Relaxed structures: Cd3HgZn3S7

One point defect at a time was put into Cd3HgZn3S7: S vacancy (site 3 of 7); Zn vacancy (site 3 of 3); F interstitial. The perfect cell has 42 atoms. Its lattice was held, and the atoms relaxed.

A neutral S vacancy (site 3 of 7) in Cd3HgZn3S7 (R3m), 42-atom cell, relaxed in r2SCAN:
41
Lattice="5.9914 -3.4591 0 5.9914 3.4591 0 -1.9971 1.153 23.1851" pbc="T T T"
Zn 0.007 -0.004 0.124
Zn 3.994 0.009 0.124
Zn 7.98 -0.005 0.124
S 3.993 -2.305 0.857
S 1.997 1.152 0.879
S 5.992 1.154 0.879
Zn 3.992 -2.305 3.212
Zn 1.997 1.15 3.226
Zn 5.994 1.155 3.226
S 1.999 -1.154 3.989
S 5.989 -1.154 3.974
S 3.994 2.308 3.974
Cd 5.99 -1.154 6.532
Cd 3.994 2.308 6.532
Cd 1.999 -1.154 6.557
S -0.007 0.004 7.579
S 4.002 0.006 7.58
S 7.988 -0.01 7.58
Zn -0.004 0.002 9.922
Zn 3.999 0.003 9.922
Zn 7.989 -0.005 9.922
S 3.967 -2.29 10.672
S 1.997 1.12 10.673
S 6.02 1.169 10.673
Cd 3.904 -2.254 13.246
Cd 1.997 1.045 13.248
Cd 6.085 1.207 13.248
S 5.992 -1.153 14.125
S 3.994 2.305 14.125
Hg 1.998 -1.154 15.37
Hg 5.991 -1.153 16.908
Hg 3.994 2.306 16.908
S 0.242 -0.14 17.373
S 3.752 -0.14 17.372
S 7.988 0.28 17.372
Cd 0.06 -0.035 19.929
Cd 3.933 -0.035 19.928
Cd 7.988 0.071 19.928
S 4.036 -2.33 20.968
S 5.948 1.128 20.967
S 1.997 1.203 20.967

A neutral S vacancy (site 3 of 7) in Cd3HgZn3S7 (R3m), 42-atom cell, relaxed in PBEsol:
41
Lattice="5.9479 -3.434 0 5.9479 3.434 0 -1.9826 1.1447 22.9736" pbc="T T T"
Zn 0.007 -0.004 0.116
Zn 3.965 0.01 0.116
Zn 7.922 -0.004 0.116
S 3.964 -2.289 0.841
S 1.982 1.144 0.864
S 5.948 1.146 0.864
Zn 3.962 -2.287 3.192
Zn 1.982 1.141 3.207
Zn 5.951 1.147 3.207
S 5.946 -1.146 3.945
S 3.965 2.292 3.945
S 1.984 -1.146 3.962
Cd 1.984 -1.146 6.514
Cd 5.947 -1.146 6.485
Cd 3.965 2.291 6.485
S -0.008 0.005 7.521
S 3.975 0.006 7.521
S 7.93 -0.012 7.521
Zn -0.004 0.002 9.857
Zn 3.971 0.003 9.858
Zn 7.931 -0.007 9.858
S 3.937 -2.273 10.599
S 1.983 1.11 10.6
S 5.978 1.161 10.6
Cd 3.812 -2.201 13.157
Cd 1.983 0.965 13.159
Cd 6.104 1.235 13.159
S 5.949 -1.145 13.977
S 3.966 2.289 13.977
Hg 1.983 -1.145 15.311
Hg 5.948 -1.145 16.661
Hg 3.966 2.29 16.661
S 0.238 -0.138 17.191
S 3.727 -0.137 17.19
S 7.931 0.275 17.19
Cd 0.061 -0.035 19.73
Cd 3.902 -0.035 19.729
Cd 7.93 0.073 19.729
S 4.009 -2.315 20.754
S 5.902 1.119 20.754
S 1.982 1.197 20.754

A neutral Zn vacancy (site 3 of 3) in Cd3HgZn3S7 (R3m), 42-atom cell, spin-polarized, relaxed in r2SCAN:
41
Lattice="5.9914 -3.4591 0 5.9914 3.4591 0 -1.9971 1.153 23.1851" pbc="T T T"
Zn 4.012 0.011 0.293
Zn 7.97 0.011 0.293
Zn 5.991 3.439 0.293
S 3.994 -2.306 0.9
S 1.997 1.153 0.9
S 5.991 1.153 0.923
Zn 3.994 -2.305 3.253
Zn 1.997 1.153 3.253
S 5.992 -1.308 3.933
S 2.132 -1.076 3.933
S 3.858 2.385 3.934
Cd 5.992 -1.152 6.412
Cd 3.996 2.305 6.414
Cd 7.988 2.305 6.412
S 4.001 0.003 7.45
S 7.982 0.004 7.45
S 5.992 3.451 7.45
Zn 3.996 0 9.756
Zn 7.988 0.001 9.756
Zn 5.992 3.457 9.756
S 3.995 -2.307 10.481
S 1.998 1.153 10.481
S 5.992 1.153 10.486
Cd 9.986 1.15 13.003
Cd 2 1.155 13.003
Cd 5.989 1.155 13.008
S 1.998 -1.153 14.014
S 5.991 -1.154 14.014
S 3.993 2.307 14.025
Hg 1.998 -1.153 16.527
Hg 5.991 -1.154 16.527
Hg 3.994 2.306 16.543
S 0.004 0.002 17.605
S 3.995 -0.004 17.605
S 7.984 0.002 17.605
Cd 0.002 0.001 20.146
Cd 3.994 -0.002 20.146
Cd 7.986 0.001 20.146
S 9.986 1.146 21.113
S 2.003 1.157 21.113
S 5.985 1.157 21.113

A neutral Zn vacancy (site 3 of 3) in Cd3HgZn3S7 (R3m), 42-atom cell, spin-polarized, relaxed in PBEsol (doubtful):
41
Lattice="5.9479 -3.434 0 5.9479 3.434 0 -1.9826 1.1447 22.9736" pbc="T T T"
Zn 4.007 0.025 0.309
Zn 7.888 0.025 0.309
Zn 5.947 3.386 0.309
S 3.965 -2.289 0.891
S 1.982 1.145 0.891
S 5.947 1.145 0.967
Zn 3.965 -2.289 3.247
Zn 1.982 1.145 3.247
S 5.947 -1.262 3.878
S 2.084 -1.086 3.878
S 3.863 2.348 3.878
Cd 5.948 -1.152 6.333
Cd 1.989 -1.141 6.333
Cd 3.96 2.293 6.333
S 3.977 0.006 7.368
S 7.92 0.006 7.368
S 5.948 3.421 7.368
Zn 3.968 0.001 9.663
Zn 7.929 0.001 9.663
Zn 5.948 3.431 9.663
S 3.966 -2.29 10.382
S 1.983 1.144 10.382
S 5.948 1.144 10.39
Cd 1.984 1.145 12.885
Cd 5.947 1.145 12.891
Cd 9.913 1.143 12.885
S 1.984 -1.144 13.891
S 5.948 -1.146 13.891
S 3.964 2.29 13.896
Hg 1.983 -1.144 16.387
Hg 5.948 -1.145 16.387
Hg 3.965 2.29 16.394
S 0.002 0 17.442
S 3.966 -0.002 17.442
S 7.928 0.001 17.442
Cd 3.965 0.001 19.967
Cd 7.931 0 19.967
Cd 5.947 3.434 19.967
S 1.985 1.146 20.917
S 5.945 1.146 20.917
S 9.913 1.142 20.917

A neutral F interstitial in Cd3HgZn3S7 (R3m), 42-atom cell, relaxed in r2SCAN:
43
Lattice="5.9914 -3.4591 0 5.9914 3.4591 0 -1.9971 1.153 23.1851" pbc="T T T"
Zn 5.945 -3.426 0.273
Zn 3.953 0.024 0.278
Zn 7.936 0.024 0.273
S 1.952 1.179 0.946
S 5.947 1.185 0.946
S 9.936 1.176 0.946
Zn 1.949 1.181 3.286
Zn 5.948 1.183 3.286
Zn 9.938 1.176 3.286
S 1.958 -1.122 3.965
S 5.938 -1.122 3.962
S 3.948 2.325 3.965
Cd 2.002 -1.097 6.512
Cd 5.894 -1.097 6.51
Cd 3.948 2.274 6.512
S -0.046 0.027 7.394
S 7.942 0.027 7.394
S 3.948 0.026 7.599
Zn -0.047 0.027 9.727
Zn 7.942 0.027 9.727
Zn 3.948 0.027 10.041
S 9.939 1.056 10.424
S 1.843 1.242 10.424
S 6.052 1.242 10.424
F 3.948 0.027 12.13
Cd 3.948 -2.168 12.973
Cd 2.047 1.124 12.973
Cd 5.848 1.124 12.973
S 6.042 -1.182 14.075
S 7.844 2.277 14.074
S 3.947 2.446 14.074
Hg 5.974 -1.143 16.528
Hg 7.914 2.316 16.527
Hg 3.949 2.366 16.527
S 3.948 0.027 17.585
S -0.046 0.027 17.668
S 7.943 0.026 17.668
Cd 3.947 0.027 20.105
Cd -0.046 0.027 20.186
Cd 7.942 0.026 20.186
S 3.948 -2.263 21.13
S 1.965 1.172 21.134
S 5.931 1.171 21.13

A neutral F interstitial in Cd3HgZn3S7 (R3m), 42-atom cell, relaxed in PBEsol:
43
Lattice="5.9479 -3.434 0 5.9479 3.434 0 -1.9826 1.1447 22.9736" pbc="T T T"
Zn 5.902 -3.401 0.267
Zn 3.924 0.024 0.273
Zn 7.879 0.024 0.267
S 1.938 1.171 0.932
S 5.903 1.176 0.932
S 9.864 1.167 0.932
Zn 1.934 1.173 3.26
Zn 5.904 1.174 3.26
Zn 9.866 1.168 3.26
S 1.943 -1.114 3.93
S 5.895 -1.114 3.926
S 3.919 2.308 3.93
Cd 1.985 -1.09 6.453
Cd 5.853 -1.09 6.45
Cd 3.919 2.26 6.453
S -0.046 0.027 7.328
S 7.884 0.026 7.328
S 3.92 0.026 7.524
Zn -0.046 0.027 9.647
Zn 7.884 0.027 9.647
Zn 3.919 0.027 9.941
S 9.867 1.054 10.335
S 1.835 1.23 10.335
S 6.003 1.23 10.335
F 3.919 0.026 12.025
Cd 3.919 -2.169 12.865
Cd 2.017 1.125 12.865
Cd 5.821 1.124 12.865
S 5.99 -1.169 13.947
S 7.797 2.265 13.947
S 3.919 2.417 13.947
Hg 5.93 -1.134 16.387
Hg 3.92 2.348 16.386
Hg 7.858 2.299 16.386
S 3.919 0.027 17.418
S -0.045 0.026 17.498
S 7.885 0.026 17.498
Cd 3.918 0.027 19.915
Cd -0.045 0.027 19.993
Cd 7.885 0.026 19.993
S 3.919 -2.247 20.925
S 1.95 1.163 20.929
S 5.888 1.163 20.925
